Relaxed structures: ScZn2

Films of ScZn2 with (10-10) faces were cut to different thicknesses. Each has the bulk's composition, and bare surfaces. The in-plane lattice was held at the bulk's, and all atoms relaxed.

ScZn2 (P63/mmc), relaxed in r2SCAN+rVV10:
{"group": "P6_3/mmc", "cell": {"a": 5.197, "c": 8.375}, "sites": [["Sc", "4f", "1/3", "2/3", 0.0617], ["Zn", "2a", 0, 0, 0], ["Zn", "6h", 0.1708, 0.3416, 0.75]]}

The (10-10) surface of ScZn2 (P63/mmc), 4.5 Å film, relaxed in r2SCAN:
12
Lattice="5.2194 0 0 0 8.4035 0 0 0 16.0685" pbc="T T F"
Zn 2.61 2.101 6.323
Sc 0 0.465 6.545
Sc 0 3.736 6.545
Zn 1.259 6.303 7.421
Zn 3.96 6.303 7.421
Zn 2.61 0 8.034
Zn 2.61 4.202 8.034
Zn 1.259 2.101 8.647
Zn 3.96 2.101 8.647
Sc 0 4.667 9.524
Sc 0 7.938 9.524
Zn 2.61 6.303 9.745

The (10-10) surface of ScZn2 (P63/mmc), 4.5 Å film, relaxed in PBEsol:
12
Lattice="5.1877 0 0 0 8.3241 0 0 0 16.0685" pbc="T T F"
Zn 2.594 2.081 6.339
Sc 0 0.469 6.571
Sc 0 3.693 6.571
Zn 1.252 6.243 7.401
Zn 3.935 6.243 7.401
Zn 2.594 0 8.034
Zn 2.594 4.162 8.034
Zn 1.252 2.081 8.667
Zn 3.935 2.081 8.667
Sc 0 4.631 9.498
Sc 0 7.855 9.498
Zn 2.594 6.243 9.73

The (10-10) surface of ScZn2 (P63/mmc), 4.5 Å film, relaxed in r2SCAN+rVV10:
12
Lattice="5.1978 0 0 0 8.3735 0 0 0 16.0685" pbc="T T F"
Zn 2.599 2.093 6.332
Sc 0 0.459 6.541
Sc 0 3.728 6.541
Zn 1.255 6.28 7.418
Zn 3.943 6.28 7.418
Zn 2.599 0 8.034
Zn 2.599 4.187 8.034
Zn 1.255 2.093 8.65
Zn 3.943 2.093 8.65
Sc 0 4.646 9.527
Sc 0 7.914 9.527
Zn 2.599 6.28 9.736

The (10-10) surface of ScZn2 (P63/mmc), 9.0 Å film, relaxed in r2SCAN:
24
Lattice="5.2194 0 0 0 8.4035 0 0 0 20.5636" pbc="T T F"
Zn 2.61 2.101 6.37
Sc 0 0.525 6.528
Sc 0 3.677 6.528
Zn 1.267 6.303 7.299
Zn 3.952 6.303 7.299
Zn 2.61 4.248 8.035
Zn 2.61 8.357 8.035
Zn 1.29 2.101 8.712
Zn 3.93 2.101 8.712
Sc 0 4.682 9.512
Sc 0 7.923 9.512
Zn 2.61 6.303 9.645
Zn 0 2.101 10.918
Sc 2.61 0.48 11.052
Sc 2.61 3.722 11.052
Zn 1.32 6.303 11.852
Zn 3.899 6.303 11.852
Zn 0 0.047 12.528
Zn 0 4.155 12.528
Zn 1.343 2.101 13.265
Zn 3.877 2.101 13.265
Sc 2.61 4.727 14.036
Sc 2.61 7.878 14.036
Zn 0 6.303 14.194

The (10-10) surface of ScZn2 (P63/mmc), 9.0 Å film, relaxed in PBEsol:
24
Lattice="5.1877 0 0 0 8.3241 0 0 0 20.5636" pbc="T T F"
Zn 2.594 2.081 6.407
Sc 0 0.521 6.573
Sc 0 3.641 6.573
Zn 1.26 6.243 7.309
Zn 3.928 6.243 7.309
Zn 2.594 4.202 8.05
Zn 2.594 8.284 8.05
Zn 1.28 2.081 8.735
Zn 3.907 2.081 8.735
Sc 0 4.641 9.524
Sc 0 7.845 9.524
Zn 2.594 6.243 9.644
Zn 0 2.081 10.919
Sc 2.594 0.479 11.039
Sc 2.594 3.683 11.039
Zn 1.314 6.243 11.829
Zn 3.874 6.243 11.829
Zn 0 0.04 12.513
Zn 0 4.122 12.513
Zn 1.334 2.081 13.254
Zn 3.854 2.081 13.254
Sc 2.594 4.683 13.991
Sc 2.594 7.803 13.991
Zn 0 6.243 14.156

The (10-10) surface of ScZn2 (P63/mmc), 9.0 Å film, relaxed in r2SCAN+rVV10:
24
Lattice="5.1978 0 0 0 8.3735 0 0 0 20.5636" pbc="T T F"
Zn 2.599 2.093 6.385
Sc 0 0.518 6.53
Sc 0 3.669 6.53
Zn 1.263 6.28 7.307
Zn 3.935 6.28 7.307
Zn 2.599 4.231 8.046
Zn 2.599 8.329 8.046
Zn 1.284 2.093 8.717
Zn 3.914 2.093 8.717
Sc 0 4.664 9.514
Sc 0 7.896 9.514
Zn 2.599 6.28 9.646
Zn 0 2.093 10.918
Sc 2.599 0.477 11.05
Sc 2.599 3.709 11.05
Zn 1.315 6.28 11.846
Zn 3.883 6.28 11.846
Zn 0 0.045 12.518
Zn 0 4.142 12.518
Zn 1.336 2.093 13.257
Zn 3.862 2.093 13.257
Sc 2.599 4.705 14.033
Sc 2.599 7.855 14.033
Zn 0 6.28 14.178

The (10-10) surface of ScZn2 (P63/mmc), 13.5 Å film, relaxed in r2SCAN:
36
Lattice="5.2194 0 0 0 8.4035 0 0 0 25.0586" pbc="T T F"
Zn 2.61 2.101 6.361
Sc 0 0.531 6.527
Sc 0 3.671 6.527
Zn 1.266 6.303 7.274
Zn 3.953 6.303 7.274
Zn 2.61 4.244 8
Zn 2.61 8.362 8
Zn 1.285 2.101 8.723
Zn 3.935 2.101 8.723
Sc 0 4.686 9.493
Sc 0 7.92 9.493
Zn 2.61 6.303 9.594
Sc 2.61 0.519 11.013
Zn 0 2.101 10.956
Sc 2.61 3.683 11.013
Zn 1.33 6.303 11.772
Zn 3.889 6.303 11.772
Zn 0 0 12.529
Zn 0 4.202 12.529
Zn 1.33 2.101 13.287
Zn 3.889 2.101 13.287
Sc 2.61 4.721 14.045
Sc 2.61 7.885 14.045
Zn 0 6.303 14.103
Zn 2.61 2.101 15.464
Sc 0 0.484 15.565
Sc 0 3.718 15.565
Zn 1.285 6.303 16.335
Zn 3.935 6.303 16.335
Zn 2.61 0.042 17.059
Zn 2.61 4.16 17.059
Zn 1.266 2.101 17.784
Zn 3.953 2.101 17.784
Sc 0 4.732 18.532
Sc 0 7.873 18.532
Zn 2.61 6.303 18.697

The (10-10) surface of ScZn2 (P63/mmc), 13.5 Å film, relaxed in PBEsol:
36
Lattice="5.1877 0 0 0 8.3241 0 0 0 25.0586" pbc="T T F"
Zn 2.594 2.081 6.419
Sc 0 0.525 6.587
Sc 0 3.637 6.587
Zn 1.259 6.243 7.296
Zn 3.928 6.243 7.296
Zn 2.594 4.197 8.031
Zn 2.594 8.289 8.031
Zn 1.275 2.081 8.759
Zn 3.913 2.081 8.759
Sc 0 4.641 9.514
Sc 0 7.845 9.514
Zn 2.594 6.243 9.609
Sc 2.594 0.512 11.019
Zn 0 2.081 10.974
Sc 2.594 3.65 11.019
Zn 1.321 6.243 11.773
Zn 3.866 6.243 11.773
Zn 0 0 12.529
Zn 0 4.162 12.529
Zn 1.321 2.081 13.286
Zn 3.866 2.081 13.286
Sc 2.594 4.674 14.04
Sc 2.594 7.812 14.04
Zn 0 6.243 14.084
Zn 2.594 2.081 15.449
Sc 0 0.479 15.545
Sc 0 3.683 15.545
Zn 1.275 6.243 16.299
Zn 3.913 6.243 16.299
Zn 2.594 0.035 17.027
Zn 2.594 4.127 17.027
Zn 1.259 2.081 17.762
Zn 3.928 2.081 17.762
Sc 0 4.687 18.471
Sc 0 7.799 18.471
Zn 2.594 6.243 18.639

The (10-10) surface of ScZn2 (P63/mmc), 13.5 Å film, relaxed in r2SCAN+rVV10:
36
Lattice="5.1978 0 0 0 8.3735 0 0 0 25.0586" pbc="T T F"
Zn 2.599 2.093 6.385
Sc 0 0.524 6.538
Sc 0 3.663 6.538
Zn 1.262 6.28 7.291
Zn 3.936 6.28 7.291
Zn 2.599 4.227 8.02
Zn 2.599 8.333 8.02
Zn 1.28 2.093 8.737
Zn 3.918 2.093 8.737
Sc 0 4.668 9.505
Sc 0 7.892 9.505
Zn 2.599 6.28 9.604
Sc 2.599 0.517 11.02
Zn 0 2.093 10.963
Sc 2.599 3.67 11.02
Zn 1.324 6.28 11.774
Zn 3.874 6.28 11.774
Zn 0 0 12.529
Zn 0 4.187 12.529
Zn 1.324 2.093 13.285
Zn 3.874 2.093 13.285
Sc 2.599 4.703 14.038
Sc 2.599 7.857 14.038
Zn 0 6.28 14.096
Zn 2.599 2.093 15.455
Sc 0 0.481 15.554
Sc 0 3.705 15.554
Zn 1.28 6.28 16.322
Zn 3.918 6.28 16.322
Zn 2.599 0.04 17.038
Zn 2.599 4.147 17.038
Zn 1.262 2.093 17.767
Zn 3.936 2.093 17.767
Sc 0 4.711 18.521
Sc 0 7.849 18.521
Zn 2.599 6.28 18.674
